Tetragonal AgBi2 from first principles

This crystal was built from AgIn2 (Fmmm; itself made from In by substitution) by replacing In by Bi.

Method
Structure relaxed by PBEsol in the program GPAW. Relaxed separately: the machine-learned potential PET-MAD-S 1.6.

Computing times, on virtual CPUs of a shared server
Method | k-points | One run
PBEsol (GPAW) | 12×12×12 | 4 min on 8 CPUs
r2SCAN+D3(BJ) (VASP) | 12×12×12 | not given
PET-MAD-S 1.6 | n/a | under 1 s on 1 CPU
One run is the wall time to compute the 3-atom cell from scratch, at fixed geometry with those k-points, plus any analysis of its bands, orbitals and charges, which differs between methods.

A machine-learned potential finds that this structure, once disturbed, distorts and gains at least 26 meV per atom. The density of states is a broadened average over interpolated bands, and can be 20% or more from the value at the Fermi level itself. The Fermi velocity is from interpolated bands, which at times puts it 10 to 20% too low.

Properties
Property | PBEsol | PET-MAD-S 1.6
Formation energy (eV/atom) | 0.103 | 0.156
Volume per atom (Å³) | 25.84 | 27.09
Density of states at E_F (states/eV per atom) | 0.52 | n/a
Mean Fermi velocity (10⁵ m/s) | 9.3 | n/a

It has no band gap in PBEsol, and the states at the Fermi level are mainly Bi p.

Stability
At 0 K, PET-MAD-S 1.6 finds a vibration that is very soft or unstable. In PBEsol it is unstable against its elements.

Structure
Tetragonal, I4/mmm (No. 139), with a = 3.339 Å, c = 13.905 Å
Ag 2a (0, 0, 0)
Bi 4e (0, 0, 0.3540)